HfPdIn (Cmcm)

The starting structure is a calculated one from the Alexandria database (agm002350958).

How was it computed?
r2SCAN: meta-GGA DFT (our DFT code), gave the structure
PBEsol: plane-wave DFT (our DFT code), relaxed for itself

Computing times, on virtual CPUs of a shared AMD EPYC server
Method | k-points | One run
r2SCAN (our DFT code) | 9×9×9 | 67 s on 1 CPU
PBEsol (our DFT code) | 9×9×9 | 56 s on 1 CPU
MS0 (VASP) | 9×9×9 | not given
r2SCAN+D3(BJ)-ATM (our DFT code) | 9×9×9 | 51 s on 1 CPU
HSE06 (our DFT code) | 7×7×7 | 57 s on 6 CPUs
HISS (our DFT code) | 7×7×7 | 47 s on 6 CPUs
One run is the wall time to compute the 6-atom cell from scratch, at fixed geometry with those k-points, plus any analysis of its bands, orbitals and charges, which differs between methods.

The plasma energy is the unscreened one, from the bands' slopes on the Fermi surface, which was sampled on a fine grid of its own, and not on the k-mesh. It is not the plasmon's energy, which is shifted by transitions between bands. Among metals that have been measured, Drude fits to optical data mostly come within 10% of such values for simple and noble metals. They are up to about 40% lower for transition metals and their compounds, and lower still for strongly correlated ones. The mean over directions is a root mean square. Spin-orbit coupling can matter with Hf: in tests on metals with 5d elements, it lowered the plasma energy by 5% typically and 17% at most. The resistivity is only the part that phonons cause in a perfect, ordered crystal, by the Boltzmann equation with harmonic phonons and no thermal expansion. In tests, half of 74 compounds measured 1.1 to 2 times r2SCAN's value, or 1.2 to 2.1 times PBEsol's, in part from their defects. A quarter measured more, carbides often several times as much, and a few about a third less than was computed. Spin-orbit coupling is left out, and can matter with Hf: in tests with Ta, W, Re, Ir and Pt, leaving it out put the resistivity 4 to 36% low. The mean over directions is the inverse of the mean conductivity, and is near a polycrystal's value.

Where are the atoms?
The crystal is orthorhombic (Cmcm). Its primitive cell in POSCAR format:
HfPdIn
1.0
2.2199 -5.7118 0
2.2199 5.7118 0
0 0 4.4947
Pd In Hf
2 2 2
Direct
0.2453 0.7547 0.75
0.7547 0.2453 0.25
0.5942 0.4058 0.75
0.4058 0.5942 0.25
0.8978 0.1022 0.75
0.1022 0.8978 0.25

What is known of its stability?
At 0 K, r2SCAN finds no imaginary vibration in a supercell of 162 atoms.

What does the calculation predict?
Method | Formation energy (eV/atom) | Volume per atom (Å³) | Resistivity from phonons at 300 K (mean over directions), in μΩ cm | Drude plasma energy (mean over directions), in eV
r2SCAN | −0.537 | 19.00 | 41.0 | 4.01
PBEsol | −0.513 | 18.60 | 47.6 | 3.87

It has no band gap in r2SCAN. It has none in HSE06 or HISS either.